Relaxed structures: LiLa2TaO6

Hydrostatic pressure was applied to LiLa2TaO6. The atoms and the lattice relaxed at each pressure.

LiLa2TaO6 (P21/c), relaxed in HSE06:
{"group": "P2_1/c", "cell": {"a": 5.612, "b": 5.803, "c": 9.703, "beta": 124.91}, "sites": [["La", "4e", 0.236, 0.5537, 0.2478], ["Li", "2a", 0, 0, 0], ["O", "4e", 0.1665, 0.6873, 0.9527], ["O", "4e", 0.2604, 0.2171, 0.9449], ["O", "4e", 0.3595, 0.5352, 0.7615], ["Ta", "2d", 0.5, 0, 0.5]]}

LiLa2TaO6 (P21/c), relaxed in r2SCAN+D3(BJ)-ATM:
{"group": "P2_1/c", "cell": {"a": 5.612, "b": 5.744, "c": 9.699, "beta": 125.06}, "sites": [["La", "4e", 0.2383, 0.5483, 0.2482], ["Li", "2a", 0, 0, 0], ["O", "4e", 0.1689, 0.6922, 0.9544], ["O", "4e", 0.2593, 0.2158, 0.949], ["O", "4e", 0.3517, 0.5296, 0.7594], ["Ta", "2d", 0.5, 0, 0.5]]}

LiLa2TaO6 (P21/c), relaxed in revPBE0:
{"group": "P2_1/c", "cell": {"a": 5.64, "b": 5.844, "c": 9.759, "beta": 124.85}, "sites": [["La", "4e", 0.2353, 0.5546, 0.2476], ["Li", "2a", 0, 0, 0], ["O", "4e", 0.1662, 0.6856, 0.9521], ["O", "4e", 0.2609, 0.2178, 0.9432], ["O", "4e", 0.3631, 0.5373, 0.7629], ["Ta", "2d", 0.5, 0, 0.5]]}

LiLa2TaO6 (P21/c), at 3 GPa, relaxed in HSE06:
{"group": "P2_1/c", "cell": {"a": 5.576, "b": 5.726, "c": 9.635, "beta": 125.01}, "sites": [["La", "4e", 0.2375, 0.5503, 0.2481], ["Li", "2a", 0, 0, 0], ["O", "4e", 0.1677, 0.6917, 0.9539], ["O", "4e", 0.2589, 0.2158, 0.9481], ["O", "4e", 0.3531, 0.5307, 0.7593], ["Ta", "2d", 0.5, 0, 0.5]]}

LiLa2TaO6 (P21/c), at 3 GPa, relaxed in PBEsol:
{"group": "P2_1/c", "cell": {"a": 5.55, "b": 5.676, "c": 9.585, "beta": 125.08}, "sites": [["La", "4e", 0.2381, 0.5488, 0.2481], ["Li", "2a", 0, 0, 0], ["O", "4e", 0.1666, 0.6946, 0.9542], ["O", "4e", 0.2569, 0.2137, 0.9494], ["O", "4e", 0.3492, 0.5284, 0.7571], ["Ta", "2d", 0.5, 0, 0.5]]}

LiLa2TaO6 (P21/c), at 3 GPa, relaxed in r2SCAN:
{"group": "P2_1/c", "cell": {"a": 5.59, "b": 5.692, "c": 9.66, "beta": 125.1}, "sites": [["La", "4e", 0.2392, 0.5455, 0.2482], ["Li", "2a", 0, 0, 0], ["O", "4e", 0.17, 0.6954, 0.9552], ["O", "4e", 0.2579, 0.2153, 0.9509], ["O", "4e", 0.348, 0.5266, 0.7583], ["Ta", "2d", 0.5, 0, 0.5]]}

LiLa2TaO6 (P21/c), at 3 GPa, relaxed in r2SCAN+D3(BJ)-ATM:
{"group": "P2_1/c", "cell": {"a": 5.578, "b": 5.663, "c": 9.639, "beta": 125.12}, "sites": [["La", "4e", 0.2395, 0.5438, 0.2482], ["Li", "2a", 0, 0, 0], ["O", "4e", 0.1708, 0.6972, 0.9557], ["O", "4e", 0.2568, 0.2151, 0.9518], ["O", "4e", 0.3461, 0.5251, 0.7577], ["Ta", "2d", 0.5, 0, 0.5]]}

LiLa2TaO6 (P21/c), at 3 GPa, relaxed in revPBE0:
{"group": "P2_1/c", "cell": {"a": 5.601, "b": 5.769, "c": 9.684, "beta": 124.96}, "sites": [["La", "4e", 0.237, 0.5516, 0.2481], ["Li", "2a", 0, 0, 0], ["O", "4e", 0.1671, 0.6896, 0.9532], ["O", "4e", 0.2599, 0.2163, 0.9467], ["O", "4e", 0.3562, 0.5327, 0.7604], ["Ta", "2d", 0.5, 0, 0.5]]}

LiLa2TaO6 (P21/c), at 6 GPa, relaxed in HSE06:
{"group": "P2_1/c", "cell": {"a": 5.544, "b": 5.652, "c": 9.579, "beta": 125.08}, "sites": [["La", "4e", 0.2387, 0.5464, 0.2482], ["Li", "2a", 0, 0, 0], ["O", "4e", 0.1693, 0.6961, 0.955], ["O", "4e", 0.2569, 0.215, 0.9508], ["O", "4e", 0.3477, 0.5266, 0.7576], ["Ta", "2d", 0.5, 0, 0.5]]}

LiLa2TaO6 (P21/c), at 6 GPa, relaxed in PBEsol:
{"group": "P2_1/c", "cell": {"a": 5.521, "b": 5.6, "c": 9.531, "beta": 125.15}, "sites": [["La", "4e", 0.2393, 0.5445, 0.2481], ["Li", "2a", 0, 0, 0], ["O", "4e", 0.1684, 0.6992, 0.9554], ["O", "4e", 0.2548, 0.213, 0.952], ["O", "4e", 0.3439, 0.5242, 0.7554], ["Ta", "2d", 0.5, 0, 0.5]]}

LiLa2TaO6 (P21/c), at 6 GPa, relaxed in r2SCAN:
{"group": "P2_1/c", "cell": {"a": 5.559, "b": 5.62, "c": 9.603, "beta": 125.16}, "sites": [["La", "4e", 0.2403, 0.5412, 0.2482], ["Li", "2a", 0, 0, 0], ["O", "4e", 0.1719, 0.7, 0.9563], ["O", "4e", 0.2556, 0.2149, 0.9534], ["O", "4e", 0.3429, 0.5225, 0.7566], ["Ta", "2d", 0.5, 0, 0.5]]}

LiLa2TaO6 (P21/c), at 6 GPa, relaxed in r2SCAN+D3(BJ)-ATM:
{"group": "P2_1/c", "cell": {"a": 5.548, "b": 5.593, "c": 9.583, "beta": 125.18}, "sites": [["La", "4e", 0.2406, 0.5395, 0.2482], ["Li", "2a", 0, 0, 0], ["O", "4e", 0.1727, 0.7017, 0.9568], ["O", "4e", 0.2546, 0.2149, 0.9542], ["O", "4e", 0.3412, 0.5211, 0.7561], ["Ta", "2d", 0.5, 0, 0.5]]}

LiLa2TaO6 (P21/c), at 6 GPa, relaxed in revPBE0:
{"group": "P2_1/c", "cell": {"a": 5.567, "b": 5.695, "c": 9.623, "beta": 125.04}, "sites": [["La", "4e", 0.2382, 0.5481, 0.2482], ["Li", "2a", 0, 0, 0], ["O", "4e", 0.1684, 0.6938, 0.9544], ["O", "4e", 0.2582, 0.2152, 0.9495], ["O", "4e", 0.3505, 0.5285, 0.7586], ["Ta", "2d", 0.5, 0, 0.5]]}

LiLa2TaO6 (P21/c), at 12 GPa, relaxed in HSE06:
{"group": "P2_1/c", "cell": {"a": 5.493, "b": 5.523, "c": 9.481, "beta": 125.19}, "sites": [["La", "4e", 0.2405, 0.5384, 0.2481], ["Li", "2a", 0, 0, 0], ["O", "4e", 0.173, 0.7045, 0.9569], ["O", "4e", 0.2522, 0.2147, 0.9549], ["O", "4e", 0.3391, 0.5195, 0.7549], ["Ta", "2d", 0.5, 0, 0.5]]}

LiLa2TaO6 (P21/c), at 12 GPa, relaxed in PBEsol:
{"group": "P2_1/c", "cell": {"a": 5.473, "b": 5.475, "c": 9.434, "beta": 125.27}, "sites": [["La", "4e", 0.241, 0.5364, 0.2478], ["Li", "2a", 0, 0, 0], ["O", "4e", 0.1724, 0.7075, 0.9574], ["O", "4e", 0.25, 0.213, 0.9558], ["O", "4e", 0.3357, 0.5171, 0.7528], ["Ta", "2d", 0.5, 0, 0.5]]}

LiLa2TaO6 (P21/c), at 12 GPa, relaxed in r2SCAN:
{"group": "P2_1/c", "cell": {"a": 5.508, "b": 5.5, "c": 9.5, "beta": 125.27}, "sites": [["La", "4e", 0.2417, 0.5333, 0.248], ["Li", "2a", 0, 0, 0], ["O", "4e", 0.176, 0.7083, 0.9583], ["O", "4e", 0.2505, 0.2154, 0.957], ["O", "4e", 0.3351, 0.5158, 0.754], ["Ta", "2d", 0.5, 0, 0.5]]}

LiLa2TaO6 (P21/c), at 12 GPa, relaxed in r2SCAN+D3(BJ)-ATM:
{"group": "P2_1/c", "cell": {"a": 5.499, "b": 5.48, "c": 9.478, "beta": 125.29}, "sites": [["La", "4e", 0.2419, 0.5318, 0.2479], ["Li", "2a", 0, 0, 0], ["O", "4e", 0.1769, 0.71, 0.9586], ["O", "4e", 0.2493, 0.2158, 0.9575], ["O", "4e", 0.3338, 0.5146, 0.7535], ["Ta", "2d", 0.5, 0, 0.5]]}

LiLa2TaO6 (P21/c), at 12 GPa, relaxed in revPBE0:
{"group": "P2_1/c", "cell": {"a": 5.513, "b": 5.563, "c": 9.521, "beta": 125.16}, "sites": [["La", "4e", 0.2402, 0.5404, 0.2482], ["Li", "2a", 0, 0, 0], ["O", "4e", 0.1718, 0.7021, 0.9564], ["O", "4e", 0.2538, 0.2145, 0.9539], ["O", "4e", 0.3415, 0.5212, 0.7557], ["Ta", "2d", 0.5, 0, 0.5]]}
